Relaxed structures: FePdAl2

Films of FePdAl2 with (110) faces were cut to different thicknesses. Each has the bulk's composition, and bare surfaces. Indices refer to the conventional cell of the ordered crystal (P4/mmm). The in-plane lattice was held at the bulk's, and all atoms relaxed.

The (110) surface of FePdAl2 (P4/mmm), 4.1 Å film, spin-polarized, relaxed in PBEsol (VASP):
8
Lattice="5.8812 0 0 0 4.1463 0 0 0 15.0739" pbc="T T F"
Al 1.514 0 6.292
Al 4.368 0 6.292
Pd 2.941 2.073 6.519
Fe 0 2.073 6.869
Fe 0 0 8.205
Pd 2.941 0 8.555
Al 1.514 2.073 8.782
Al 4.368 2.073 8.782

The (110) surface of FePdAl2 (P4/mmm), 6.2 Å film, spin-polarized, relaxed in PBEsol (VASP):
12
Lattice="5.8812 0 0 0 4.1463 0 0 0 17.1478" pbc="T T F"
Al 1.39 0 6.397
Al 4.491 0 6.397
Pd 2.941 2.073 6.511
Fe 0 2.073 6.612
Fe 0 0 8.574
Pd 2.941 0 8.574
Al 1.413 2.073 8.574
Al 4.468 2.073 8.574
Fe 0 2.073 10.536
Pd 2.941 2.073 10.637
Al 1.39 0 10.751
Al 4.491 0 10.751

The (110) surface of FePdAl2 (P4/mmm), 8.3 Å film, spin-polarized, relaxed in PBEsol (VASP):
16
Lattice="5.8812 0 0 0 4.1463 0 0 0 19.2217" pbc="T T F"
Al 1.371 0 6.434
Al 4.51 0 6.434
Pd 2.941 2.073 6.539
Fe 0 2.073 6.55
Fe 0 0 8.575
Pd 2.941 0 8.597
Al 1.341 2.073 8.575
Al 4.54 2.073 8.575
Al 1.341 0 10.647
Al 4.54 0 10.647
Fe 0 2.073 10.647
Pd 2.941 2.073 10.625
Fe 0 0 12.671
Pd 2.941 0 12.683
Al 1.371 2.073 12.787
Al 4.51 2.073 12.787
